Relaxed structures from a DFT study of Ga on Dy's site in Dy2O3 (Ia-3)

They can include metastable forms and reference structures, such as a clean host or a free molecule. Learned potentials proposed many of the starting structures, and made any amorphous part.

A periodic cell (Dy31GaO48, charge +2), relaxed in r2SCAN:
80
Lattice="0 0 -10.5989 0 10.5989 0 10.5989 0 0" pbc="T T T"
Dy 5.331 0.009 -10.586
Dy 7.971 2.279 -10.583
Dy 2.675 2.971 -10.551
Dy 0.03 5.287 -10.576
Dy 7.983 7.658 -10.578
Dy 2.835 8.207 -10.475
Ga 0.148 0.181 -10.326
O 6.858 3.879 -9.562
O 3.84 1.353 -9.544
O 1.526 6.686 -9.541
O 9.126 9.204 -9.467
O 1.343 9.641 -9.409
O 9.703 1.399 -9.335
O 1.073 3.812 -9.21
O 6.362 6.779 -9.226
O 4.281 9.072 -9.185
O 6.72 1.028 -9.117
O 3.96 4.236 -9.093
O 9.262 6.337 -9.1
Dy 5.34 2.637 -8.28
Dy 0.002 7.956 -8.329
Dy 7.64 5.281 -7.95
Dy 3.009 0.017 -7.942
Dy 2.339 5.301 -7.925
Dy 8.323 10.554 -7.947
Dy 0.04 2.645 -7.61
Dy 5.327 7.904 -7.575
O 1.393 1.01 -6.811
O 9.258 4.23 -6.804
O 3.935 6.34 -6.751
O 6.689 9.536 -6.805
O 4.264 1.46 -6.691
O 6.374 3.778 -6.665
O 1.071 6.811 -6.659
O 9.621 9.1 -6.665
O 9.155 1.361 -6.367
O 6.815 6.636 -6.35
O 1.513 3.907 -6.349
O 3.776 9.226 -6.332
Dy 7.95 8.28 -5.354
Dy 0.004 0.009 -5.287
Dy 2.695 2.321 -5.32
Dy 7.981 2.962 -5.301
Dy 0.026 5.288 -5.318
Dy 5.325 5.274 -5.291
Dy 2.657 7.607 -5.25
Dy 5.322 10.578 -5.312
O 6.816 1.33 -4.257
O 3.842 3.896 -4.243
O 9.118 6.675 -4.246
O 1.494 9.227 -4.013
O 1.117 1.534 -3.92
O 9.59 3.803 -3.929
O 4.254 6.756 -3.911
O 6.329 9.057 -3.94
O 9.18 9.53 -3.917
O 3.955 1.032 -3.777
O 6.718 4.234 -3.793
O 1.354 6.337 -3.772
Dy 10.467 7.913 -3.069
Dy 5.36 2.64 -2.984
Dy 2.37 0.121 -2.655
Dy 7.587 10.48 -2.676
Dy 3.017 5.265 -2.649
Dy 8.308 5.27 -2.639
Dy 0.092 2.722 -2.336
Dy 5.293 7.902 -2.303
O 9.304 1.042 -1.715
O 1.427 4.225 -1.463
O 6.714 6.337 -1.501
O 6.422 1.456 -1.368
O 4.28 3.75 -1.359
O 3.781 9.493 -1.441
O 9.639 6.847 -1.348
O 9.768 10.261 -1.311
O 9.143 3.875 -1.059
O 3.846 6.623 -1.021
O 6.718 9.19 -1.043
O 1.386 1.246 -0.881
Dy 5.362 5.255 -0.006

A periodic cell (Dy31GaO48, charge -1, atomic moments summing to 0.8 μB), relaxed in r2SCAN:
80
Lattice="0 0 -10.5989 0 10.5989 0 10.5989 0 0" pbc="T T T"
Dy 7.995 2.273 -10.587
Dy 2.644 2.975 -10.583
Dy 0.004 5.289 -10.594
Dy 5.3 5.285 -10.597
Dy 7.956 7.6 -10.582
Dy 2.621 8.312 -10.596
Dy 5.312 10.586 -10.594
O 3.811 1.364 -9.55
O 6.795 3.912 -9.557
O 1.496 6.673 -9.567
O 8.985 9.134 -9.443
O 9.533 1.532 -9.193
O 1.059 3.808 -9.216
O 6.338 6.772 -9.223
O 4.266 9.096 -9.223
O 6.668 1.03 -9.102
O 3.929 4.248 -9.094
O 9.233 6.295 -9.109
O 1.378 9.557 -9.114
Dy 5.309 2.637 -8.294
Dy 10.582 7.989 -8.325
Dy 2.302 5.309 -7.95
Dy 7.615 5.279 -7.956
Dy 2.98 10.589 -7.96
Dy 8.321 10.595 -7.98
Dy 0.002 2.631 -7.613
Dy 5.316 7.95 -7.606
O 1.388 1.045 -6.78
O 9.234 4.249 -6.783
O 3.936 6.342 -6.795
O 6.68 9.554 -6.783
O 4.263 1.493 -6.667
O 6.35 3.79 -6.667
O 1.042 6.796 -6.673
O 9.584 9.103 -6.647
O 9.129 1.374 -6.313
O 1.513 3.934 -6.334
O 6.808 6.662 -6.343
O 3.809 9.221 -6.343
Dy 2.657 2.304 -5.296
Dy 7.966 2.98 -5.292
Dy 0.006 5.299 -5.298
Dy 5.307 5.292 -5.298
Dy 2.647 7.604 -5.302
Dy 7.963 8.292 -5.303
Dy 0.007 10.597 -5.295
Dy 5.309 10.593 -5.299
O 6.805 1.36 -4.247
O 3.814 3.922 -4.248
O 9.105 6.667 -4.248
O 1.507 9.221 -4.244
O 1.06 1.497 -3.916
O 9.565 3.799 -3.919
O 4.256 6.787 -3.929
O 6.35 9.089 -3.926
O 3.935 1.038 -3.799
O 6.679 4.244 -3.801
O 1.376 6.343 -3.795
O 9.23 9.546 -3.799
Dy 5.31 2.635 -2.983
Dy 0 7.958 -2.971
Dy 2.992 5.291 -2.64
Dy 8.299 5.288 -2.643
Dy 2.305 10.597 -2.634
Dy 7.63 10.583 -2.632
Dy 0.001 2.622 -2.292
Dy 5.298 7.939 -2.302
O 9.252 1.032 -1.5
O 1.384 4.232 -1.491
O 6.661 6.321 -1.506
O 3.927 9.553 -1.494
O 6.351 1.476 -1.371
O 4.253 3.784 -1.364
O 9.56 6.781 -1.37
O 1.034 9.131 -1.369
O 1.481 1.341 -1.012
O 9.109 3.917 -1.042
O 3.799 6.665 -1.04
O 6.788 9.206 -1.048
Ga 0.117 0.04 -0.114

A periodic cell (Dy31GaO48, charge -1, atomic moments summing to 0.8 μB), relaxed in r2SCAN:
80
Lattice="0 0 -10.5989 0 10.5989 0 10.5989 0 0" pbc="T T T"
Ga 10.52 10.547 -10.384
O 3.816 1.397 -9.56
O 6.807 3.932 -9.572
O 1.498 6.693 -9.556
O 9.104 9.243 -9.559
O 9.599 1.434 -9.259
O 1.042 3.819 -9.243
O 6.35 6.816 -9.247
O 4.243 9.129 -9.231
O 6.685 1.052 -9.118
O 3.942 4.278 -9.107
O 9.223 6.363 -9.113
O 1.307 9.614 -9.146
Dy 5.308 2.66 -8.314
Dy 10.594 7.967 -8.314
Dy 2.974 0.022 -7.986
Dy 8.29 0.002 -7.966
Dy 2.305 5.305 -7.968
Dy 7.606 5.308 -7.971
Dy 0.006 2.645 -7.641
Dy 5.287 7.961 -7.629
O 1.367 1.056 -6.813
O 9.224 4.253 -6.823
O 3.921 6.352 -6.81
O 6.661 9.558 -6.816
O 4.245 1.505 -6.694
O 6.343 3.812 -6.683
O 1.037 6.799 -6.695
O 9.541 9.1 -6.688
O 9.092 1.385 -6.372
O 1.493 3.925 -6.367
O 6.782 6.676 -6.365
O 3.789 9.238 -6.373
Dy 5.283 0.002 -5.312
Dy 10.589 0.006 -5.313
Dy 2.637 2.303 -5.304
Dy 7.951 2.998 -5.305
Dy 5.294 5.306 -5.31
Dy 10.595 5.295 -5.317
Dy 2.636 7.617 -5.32
Dy 7.938 8.292 -5.312
O 6.779 1.38 -4.28
O 3.79 3.937 -4.271
O 9.086 6.66 -4.285
O 1.466 9.226 -4.319
O 1.02 1.494 -3.963
O 6.331 9.103 -3.952
O 9.559 3.809 -3.94
O 4.251 6.812 -3.943
O 3.914 1.039 -3.828
O 6.663 4.258 -3.813
O 1.369 6.343 -3.839
O 9.21 9.554 -3.834
Dy 5.278 2.647 -3.006
Dy 0.005 7.966 -3.005
Dy 7.62 0.021 -2.659
Dy 2.99 5.323 -2.656
Dy 8.3 5.295 -2.658
Dy 2.274 10.588 -2.624
Dy 0.019 2.616 -2.289
Dy 5.302 7.965 -2.318
O 9.156 1.145 -1.591
O 1.377 4.313 -1.498
O 6.676 6.356 -1.515
O 1.162 8.975 -1.473
O 3.956 9.578 -1.511
O 6.317 1.509 -1.382
O 4.263 3.83 -1.391
O 9.542 6.798 -1.394
O 1.607 1.454 -1.156
O 6.798 9.241 -1.058
O 9.111 3.951 -1.032
O 3.815 6.689 -1.05
Dy 5.293 0.014 -0.015
Dy 7.99 2.282 -0.037
Dy 2.645 2.999 -0.033
Dy 0.005 5.321 -0.025
Dy 5.308 5.309 -0.017
Dy 7.964 7.632 -0.03
Dy 2.628 8.315 -0.031

A periodic cell (Dy31GaO48, charge -2), relaxed in r2SCAN:
80
Lattice="0 0 -10.5989 0 10.5989 0 10.5989 0 0" pbc="T T T"
Dy 7.952 7.597 -10.581
Dy 2.631 8.28 -10.562
Dy 5.303 10.595 -10.595
O 6.779 3.922 -9.555
O 1.495 6.619 -9.567
O 3.796 1.369 -9.546
O 8.914 9.101 -9.356
O 9.429 1.59 -9.17
O 1.046 3.78 -9.234
O 6.338 6.767 -9.221
O 4.331 9.111 -9.214
O 6.642 1.045 -9.096
O 3.934 4.255 -9.098
O 9.216 6.27 -9.118
O 1.5 9.341 -8.907
Dy 5.29 2.638 -8.292
Dy 10.57 7.96 -8.283
Dy 8.272 0.013 -7.955
Dy 2.297 5.286 -7.965
Dy 7.605 5.277 -7.956
Dy 2.991 10.568 -7.95
Dy 10.587 2.629 -7.621
Dy 5.325 7.953 -7.605
O 1.377 1.045 -6.807
O 9.22 4.242 -6.788
O 3.934 6.333 -6.809
O 6.671 9.557 -6.767
O 4.267 1.5 -6.655
O 6.34 3.791 -6.662
O 1.031 6.762 -6.679
O 9.56 9.093 -6.627
O 9.108 1.378 -6.306
O 1.499 3.92 -6.347
O 6.805 6.661 -6.338
O 3.832 9.212 -6.333
Dy 2.638 2.294 -5.301
Dy 7.956 2.984 -5.283
Dy -0.001 5.287 -5.307
Dy 5.297 5.296 -5.298
Dy 2.636 7.599 -5.331
Dy 7.96 8.293 -5.288
Dy 0 10.592 -5.303
Dy 5.299 10.594 -5.292
O 6.785 1.372 -4.252
O 3.791 3.932 -4.256
O 9.092 6.65 -4.272
O 1.488 9.213 -4.332
O 1.031 1.49 -3.967
O 9.557 3.811 -3.93
O 4.255 6.805 -3.935
O 6.342 9.095 -3.925
O 3.925 1.03 -3.817
O 6.661 4.249 -3.797
O 1.38 6.324 -3.836
O 9.227 9.549 -3.787
Dy 5.276 2.634 -2.992
Dy 0.026 7.942 -2.997
Dy 7.617 0.011 -2.638
Dy 2.991 5.323 -2.639
Dy 8.295 5.299 -2.646
Dy 2.311 10.554 -2.627
Dy 0.032 2.633 -2.318
Dy 5.301 7.958 -2.295
O 9.148 1.188 -1.606
O 1.378 4.302 -1.499
O 6.661 6.327 -1.507
O 1.274 8.881 -1.521
O 3.977 9.57 -1.49
O 6.301 1.491 -1.379
O 4.258 3.816 -1.38
O 9.546 6.796 -1.383
O 1.646 1.469 -1.221
O 9.1 3.956 -1.042
O 3.827 6.669 -1.031
O 6.812 9.221 -1.048
Ga 10.468 0.05 -0.028
Dy 7.959 2.319 -0.021
Dy 2.643 2.975 -0.025
Dy 0.001 5.298 -0.006
Dy 5.297 5.293 -0.001

A periodic cell (Dy63GaO96), relaxed in r2SCAN:
160
Lattice="-10.5989 -10.5989 0 -10.5989 0 -10.5989 0 -10.5989 -10.5989" pbc="T T T"
Ga -21.194 -21.19 -21.191
O -11.983 -11.901 -20.295
O -14.84 -14.384 -19.834
O -17.275 -16.946 -19.701
Dy -13.582 -15.882 -18.552
Dy -12.849 -10.623 -18.599
Dy -15.897 -13.244 -18.208
Dy -10.578 -7.972 -18.234
O -17.272 -14.846 -17.387
O -14.511 -11.641 -17.413
O -9.222 -9.551 -17.377
O -16.946 -19.701 -17.275
O -14.846 -17.387 -17.272
O -11.637 -12.097 -17.306
O -12.095 -9.232 -16.991
O -19.701 -17.275 -16.946
O -14.404 -14.523 -16.946
Dy -13.244 -18.208 -15.897
Dy -15.898 -15.898 -15.898
Dy -18.551 -13.583 -15.883
Dy -13.248 -12.903 -15.913
Dy -10.6 -10.597 -15.904
Dy -7.944 -8.289 -15.894
O -12.101 -14.53 -14.855
O -9.108 -11.97 -14.854
O -14.399 -9.23 -14.855
O -14.384 -19.834 -14.84
O -17.387 -17.272 -14.846
O -11.641 -17.413 -14.511
O -16.946 -14.404 -14.523
O -14.855 -12.102 -14.53
O -9.556 -9.106 -14.525
O -11.645 -6.802 -14.532
O -14.523 -16.946 -14.404
O -9.23 -14.855 -14.399
O -19.834 -14.841 -14.385
O -11.976 -11.644 -14.415
O -6.665 -9.553 -14.396
Dy -15.882 -18.552 -13.582
Dy -10.604 -13.25 -13.596
Dy -12.909 -5.303 -13.253
Dy -18.208 -15.897 -13.245
Dy -12.903 -15.913 -13.248
Dy -13.596 -10.604 -13.25
Dy -8.293 -10.599 -13.248
Dy -2.961 -10.62 -13.224
Dy -5.303 -13.254 -12.909
Dy -15.913 -13.248 -12.903
Dy -10.599 -7.95 -12.904
Dy -10.624 -18.599 -12.849
O -9.232 -16.992 -12.095
O -14.53 -14.856 -12.101
O -17.305 -11.637 -12.098
O -6.673 -11.641 -12.092
O -11.972 -9.558 -12.096
O -9.228 -6.343 -12.089
O -11.902 -20.296 -11.982
O -11.644 -14.415 -11.976
O -9.558 -12.096 -11.972
O -14.854 -9.109 -11.969
O -4.207 -9.102 -11.965
O -6.342 -6.798 -11.967
O -11.647 -3.821 -11.976
O -20.292 -11.986 -11.904
O -12.098 -17.307 -11.637
O -17.413 -14.512 -11.641
O -6.802 -14.532 -11.645
O -14.414 -11.976 -11.644
O -3.821 -11.976 -11.647
O -9.1 -9.225 -11.64
O -12.092 -6.673 -11.641
Dy -7.972 -18.235 -10.578
Dy -10.597 -15.904 -10.6
Dy -13.249 -13.596 -10.603
Dy -7.95 -12.904 -10.599
Dy -18.599 -12.849 -10.624
Dy -15.904 -10.601 -10.597
Dy -10.598 -10.598 -10.598
Dy -5.294 -10.597 -10.6
Dy -13.248 -8.293 -10.599
Dy -2.599 -8.35 -10.575
Dy -7.948 -7.601 -10.594
Dy -10.6 -5.293 -10.597
Dy -5.299 -5.3 -10.598
Dy -13.224 -2.961 -10.62
O -9.105 -14.525 -9.556
O -12.096 -11.973 -9.558
O -17.377 -9.222 -9.551
O -6.783 -9.222 -9.553
O -14.396 -6.666 -9.553
O -3.784 -6.686 -9.556
O -9.1 -3.89 -9.56
O -0.899 -9.215 -9.295
O -9.55 -17.378 -9.221
O -14.855 -14.399 -9.229
O -16.991 -12.095 -9.232
O -6.344 -12.089 -9.228
O -11.639 -9.1 -9.225
O -9.554 -6.783 -9.222
O -9.297 -0.897 -9.217
O -11.969 -14.854 -9.108
O -9.225 -11.64 -9.101
O -14.525 -9.556 -9.105
O -3.891 -9.56 -9.1
O -6.667 -6.343 -9.095
O -11.965 -4.206 -9.102
Dy -10.599 -13.248 -8.293
Dy -15.894 -7.944 -8.289
Dy -5.284 -7.95 -8.294
Dy -10.575 -2.598 -8.35
Dy -18.235 -10.577 -7.972
Dy -2.989 -5.301 -7.953
Dy -8.289 -15.894 -7.944
Dy -12.904 -10.599 -7.95
Dy -7.601 -10.594 -7.947
Dy -8.295 -5.284 -7.95
Dy -10.594 -7.947 -7.601
Dy -5.316 -2.646 -7.615
O -14.532 -11.645 -6.802
O -9.222 -9.553 -6.783
O -1.363 -6.356 -6.813
O -11.967 -6.342 -6.798
O -6.675 -4.251 -6.793
O -9.552 -14.396 -6.666
O -11.641 -12.092 -6.673
O -6.343 -9.096 -6.667
O -4.251 -6.793 -6.674
O -9.557 -3.784 -6.686
O -3.811 -3.926 -6.352
O -6.813 -1.363 -6.357
O -6.798 -11.968 -6.342
O -12.089 -9.228 -6.344
O -9.096 -6.667 -6.342
Dy -13.254 -12.909 -5.304
Dy -10.597 -10.6 -5.293
Dy -5.3 -10.599 -5.298
Dy -7.95 -8.295 -5.283
Dy -2.646 -7.615 -5.315
Dy -10.599 -5.298 -5.3
Dy -5.299 -5.299 -5.299
Dy 0 -5.299 -5.299
Dy -7.953 -2.989 -5.301
Dy -5.298 0 -5.299
O -6.794 -6.675 -4.251
O -1.497 -3.923 -4.252
O -9.102 -11.965 -4.208
O -9.561 -9.101 -3.89
O -6.352 -3.81 -3.926
O -4.251 -1.497 -3.922
O -11.975 -11.647 -3.82
O -6.686 -9.556 -3.784
O -3.926 -6.352 -3.81
Dy -10.619 -13.225 -2.961
Dy -5.301 -7.953 -2.989
Dy -8.35 -10.576 -2.598
Dy -7.615 -5.316 -2.646
O -3.922 -4.251 -1.497
O -6.357 -6.813 -1.363
O -9.217 -9.297 -0.897
Dy -5.299 -5.299 0

A periodic cell (Dy63GaO96, charge +2), relaxed in r2SCAN:
160
Lattice="-10.5989 -10.5989 0 -10.5989 0 -10.5989 0 -10.5989 -10.5989" pbc="T T T"
O -12.021 -11.81 -20.299
O -14.851 -14.375 -19.829
O -17.287 -16.94 -19.699
Dy -13.597 -15.884 -18.552
Dy -12.915 -10.594 -18.572
Dy -15.921 -13.241 -18.202
Dy -10.594 -7.941 -18.221
O -9.231 -9.636 -17.499
O -17.293 -14.834 -17.372
O -11.639 -12.094 -17.359
O -14.538 -11.63 -17.407
O -16.942 -19.726 -17.312
O -14.856 -17.391 -17.286
O -14.414 -14.523 -16.954
O -12.097 -9.227 -16.987
O -19.711 -17.3 -16.949
Dy -13.249 -18.202 -15.903
Dy -15.904 -15.9 -15.914
Dy -10.611 -15.877 -15.92
Dy -18.557 -13.577 -15.852
Dy -13.245 -12.902 -15.933
Dy -10.603 -10.617 -15.924
Dy -7.947 -8.303 -15.903
Dy -10.595 -5.323 -15.9
O -17.403 -17.296 -14.879
O -12.104 -14.515 -14.869
O -9.113 -11.967 -14.866
O -14.392 -19.834 -14.849
O -14.414 -9.226 -14.848
O -9.563 -9.1 -14.57
O -11.644 -17.392 -14.536
O -16.954 -14.423 -14.53
O -14.84 -12.103 -14.546
O -11.656 -6.795 -14.523
O -14.534 -16.944 -14.412
O -19.847 -14.865 -14.375
O -9.238 -14.85 -14.418
O -11.971 -11.636 -14.445
O -6.676 -9.561 -14.425
Dy -15.895 -18.559 -13.605
Dy -10.606 -13.246 -13.599
Dy -18.202 -15.943 -13.271
Dy -12.906 -15.893 -13.266
Dy -13.578 -10.598 -13.263
Dy -8.301 -10.603 -13.255
Dy -3.01 -10.622 -13.232
Dy -12.924 -5.321 -13.231
Dy -10.637 -18.535 -12.88
Dy -15.856 -13.271 -12.949
Dy -5.329 -13.249 -12.904
Dy -10.598 -7.956 -12.915
O -9.245 -16.976 -12.095
O -14.511 -14.857 -12.101
O -17.282 -11.702 -12.079
O -6.69 -11.634 -12.091
O -11.971 -9.55 -12.098
O -9.233 -6.338 -12.085
O -11.968 -20.249 -12.01
O -11.644 -14.403 -11.975
O -9.565 -12.091 -11.976
O -14.848 -9.112 -11.963
O -4.248 -9.097 -11.973
O -6.349 -6.828 -11.98
O -11.639 -3.797 -11.944
O -17.336 -14.593 -11.687
O -14.399 -11.976 -11.66
O -9.106 -9.223 -11.658
O -12.122 -17.284 -11.649
O -6.812 -14.524 -11.643
O -3.848 -11.963 -11.642
O -12.087 -6.668 -11.633
O -20.184 -12 -11.389
Ga -10.857 -20.904 -10.598
Dy -7.99 -18.211 -10.572
Dy -15.858 -15.951 -10.615
Dy -10.613 -15.886 -10.594
Dy -5.316 -15.884 -10.6
Dy -13.246 -13.591 -10.595
Dy -18.329 -13.054 -10.586
Dy -7.966 -12.9 -10.593
Dy -15.856 -10.594 -10.611
Dy -10.601 -10.6 -10.596
Dy -5.332 -10.589 -10.589
Dy -13.235 -8.295 -10.593
Dy -2.7 -8.281 -10.592
Dy -7.952 -7.612 -10.593
Dy -10.595 -5.322 -10.596
Dy -13.268 -2.937 -10.621
O -9.406 -0.964 -9.907
O -17.367 -9.22 -9.585
O -14.401 -6.66 -9.566
O -9.118 -14.519 -9.543
O -12.1 -11.969 -9.536
O -6.811 -9.22 -9.527
O -3.797 -6.678 -9.529
O -9.083 -3.893 -9.544
O -0.983 -9.116 -9.287
O -9.565 -17.369 -9.216
O -14.878 -14.403 -9.232
O -16.975 -12.094 -9.188
O -6.362 -12.082 -9.214
O -11.638 -9.1 -9.212
O -9.557 -6.783 -9.215
O -11.98 -14.85 -9.099
O -9.238 -11.635 -9.094
O -14.518 -9.562 -9.1
O -3.932 -9.533 -9.101
O -6.668 -6.335 -9.108
O -11.971 -4.178 -9.095
Dy -10.633 -2.643 -8.407
Dy -10.602 -13.243 -8.275
Dy -15.874 -7.919 -8.321
Dy -5.317 -7.946 -8.261
Dy -8.297 -15.881 -7.94
Dy -12.888 -10.595 -7.929
Dy -7.625 -10.595 -7.928
Dy -18.104 -10.516 -7.931
Dy -8.289 -5.301 -7.934
Dy -2.993 -5.295 -7.935
Dy -10.592 -7.956 -7.587
Dy -5.283 -2.666 -7.579
O -14.513 -11.648 -6.785
O -11.975 -6.344 -6.816
O -1.371 -6.348 -6.798
O -6.672 -4.251 -6.787
O -9.23 -9.566 -6.737
O -4.256 -6.789 -6.658
O -9.574 -3.761 -6.722
O -9.558 -14.394 -6.639
O -11.62 -12.085 -6.633
O -6.358 -9.094 -6.636
O -6.795 -1.358 -6.355
O -6.83 -11.96 -6.307
O -12.069 -9.234 -6.302
O -9.1 -6.665 -6.331
O -3.796 -3.926 -6.326
Dy -13.25 -12.901 -5.297
Dy -5.311 -10.597 -5.285
Dy -7.959 -8.283 -5.263
Dy -2.656 -7.616 -5.301
Dy -5.307 -5.301 -5.281
Dy -7.963 -2.987 -5.307
Dy -5.282 -0.015 -5.281
Dy -10.595 -10.592 -5.243
O -6.792 -6.672 -4.236
O -1.472 -3.915 -4.222
O -9.101 -11.981 -3.991
O -9.543 -9.104 -3.856
O -6.363 -3.801 -3.925
O -4.257 -1.5 -3.921
O -11.977 -11.667 -3.768
O -3.926 -6.343 -3.791
O -6.696 -9.558 -3.729
Dy -10.683 -13.322 -2.991
Dy -5.298 -7.937 -2.97
Dy -7.628 -5.302 -2.648
Dy -8.288 -10.519 -2.538
O -3.923 -4.235 -1.488
O -6.371 -6.805 -1.356
O -9.318 -9.271 -0.884

A periodic cell (Dy63GaO96, charge -2), relaxed in r2SCAN:
160
Lattice="-10.5989 -10.5989 0 -10.5989 0 -10.5989 0 -10.5989 -10.5989" pbc="T T T"
O -12.272 -12.094 -19.952
O -14.864 -14.418 -19.823
O -17.254 -16.933 -19.688
Dy -13.589 -15.903 -18.55
Dy -12.913 -10.573 -18.558
Dy -15.878 -13.242 -18.205
Dy -10.613 -7.958 -18.213
O -17.256 -14.851 -17.391
O -14.528 -11.636 -17.369
O -9.216 -9.543 -17.387
O -16.932 -19.688 -17.254
O -14.849 -17.391 -17.256
O -11.619 -12.091 -17.216
O -19.689 -17.257 -16.934
O -14.389 -14.521 -16.938
O -12.072 -9.221 -16.876
Dy -13.24 -18.205 -15.877
Dy -15.888 -15.889 -15.888
Dy -18.551 -13.591 -15.902
Dy -13.238 -12.892 -15.894
Dy -15.9 -10.601 -15.895
Dy -10.588 -10.595 -15.901
Dy -7.948 -8.284 -15.9
O -14.417 -19.824 -14.864
O -17.391 -17.257 -14.849
O -12.088 -14.516 -14.848
O -9.087 -11.974 -14.843
O -14.41 -9.224 -14.849
O -11.634 -17.371 -14.527
O -16.938 -14.389 -14.52
O -14.848 -12.09 -14.515
O -9.539 -9.096 -14.516
O -11.646 -6.799 -14.524
O -14.52 -16.938 -14.389
O -19.823 -14.867 -14.419
O -9.222 -14.849 -14.409
O -11.962 -11.637 -14.38
O -6.674 -9.553 -14.402
Dy -15.902 -18.551 -13.59
Dy -10.594 -13.247 -13.589
Dy -12.914 -5.298 -13.25
Dy -18.204 -15.877 -13.24
Dy -12.89 -15.895 -13.237
Dy -13.589 -10.595 -13.246
Dy -8.286 -10.599 -13.247
Dy -2.988 -10.584 -13.246
Dy -10.57 -18.56 -12.911
Dy -5.297 -13.251 -12.914
Dy -15.894 -13.238 -12.89
Dy -10.598 -7.95 -12.91
O -12.096 -19.951 -12.271
O -9.22 -16.874 -12.072
O -14.515 -14.849 -12.088
O -19.943 -12.284 -12.102
O -6.68 -11.658 -12.101
O -17.215 -11.618 -12.089
O -11.967 -9.555 -12.091
O -9.223 -6.355 -12.11
O -11.636 -14.381 -11.962
O -9.553 -12.093 -11.968
O -14.842 -9.087 -11.973
O -4.326 -9.126 -11.975
O -6.348 -6.788 -11.976
O -11.656 -3.811 -11.983
O -3.809 -11.983 -11.655
O -12.101 -6.681 -11.658
O -12.09 -17.217 -11.618
O -17.369 -14.528 -11.633
O -6.796 -14.524 -11.645
O -14.38 -11.963 -11.636
O -9.104 -9.23 -11.643
Dy -7.955 -18.213 -10.614
Dy -10.593 -15.901 -10.588
Dy -13.246 -13.59 -10.594
Dy -18.56 -12.912 -10.571
Dy -7.948 -12.911 -10.598
Dy -15.901 -10.588 -10.594
Dy -10.597 -10.6 -10.598
Dy -5.294 -10.61 -10.602
Ga -0.026 -10.606 -10.602
Dy -13.247 -8.287 -10.598
Dy -2.635 -8.288 -10.628
Dy -7.949 -7.608 -10.603
Dy -10.602 -5.295 -10.61
Dy -5.297 -5.301 -10.599
Dy -13.245 -2.99 -10.584
O -12.091 -11.968 -9.554
O -6.815 -9.235 -9.559
O -14.401 -6.675 -9.552
O -3.823 -6.672 -9.562
O -9.108 -3.977 -9.574
O -9.095 -14.517 -9.539
O -17.387 -9.216 -9.542
O -9.543 -17.389 -9.217
O -14.848 -14.41 -9.222
O -16.874 -12.071 -9.219
O -6.353 -12.11 -9.223
O -11.642 -9.106 -9.229
O -9.559 -6.816 -9.235
O -11.973 -14.843 -9.087
O -9.228 -11.644 -9.105
O -3.975 -9.575 -9.107
O -14.516 -9.54 -9.095
O -1.218 -8.958 -9.126
O -6.679 -6.349 -9.109
O -11.976 -4.327 -9.126
O -9.12 -1.225 -8.946
Dy -10.597 -13.248 -8.286
Dy -5.302 -7.96 -8.305
Dy -15.901 -7.949 -8.283
Dy -10.628 -2.636 -8.287
Dy -18.212 -10.615 -7.955
Dy -8.305 -5.303 -7.96
Dy -2.992 -5.319 -7.957
Dy -8.283 -15.902 -7.948
Dy -12.91 -10.599 -7.949
Dy -7.607 -10.603 -7.949
Dy -10.602 -7.95 -7.608
Dy -5.296 -2.648 -7.608
O -14.523 -11.646 -6.797
O -9.235 -9.56 -6.816
O -11.975 -6.349 -6.787
O -1.375 -6.34 -6.786
O -6.677 -4.26 -6.807
O -9.552 -14.404 -6.675
O -11.658 -12.102 -6.681
O -6.348 -9.11 -6.679
O -4.26 -6.808 -6.677
O -9.562 -3.824 -6.671
O -12.11 -9.223 -6.354
O -6.788 -11.977 -6.349
O -9.108 -6.681 -6.348
O -3.807 -3.941 -6.348
O -6.784 -1.375 -6.337
Dy -13.25 -12.915 -5.297
Dy -10.61 -10.603 -5.295
Dy -7.96 -8.307 -5.301
Dy -2.648 -7.61 -5.296
Dy -10.598 -5.298 -5.3
Dy -5.309 -5.309 -5.308
Dy -0.001 -5.303 -5.302
Dy -7.957 -2.993 -5.319
Dy -5.3 -0.001 -5.301
O -9.126 -11.977 -4.33
O -6.808 -6.678 -4.26
O -1.511 -3.948 -4.27
O -9.576 -9.108 -3.976
O -6.348 -3.807 -3.94
O -4.268 -1.511 -3.946
O -11.982 -11.656 -3.81
O -6.672 -9.564 -3.823
O -3.941 -6.35 -3.807
Dy -10.583 -13.248 -2.99
Dy -5.319 -7.959 -2.992
Dy -8.289 -10.631 -2.633
Dy -7.608 -5.296 -2.648
O -3.946 -4.269 -1.511
O -6.336 -6.785 -1.375
O -8.947 -9.119 -1.225
Dy -5.3 -5.302 0
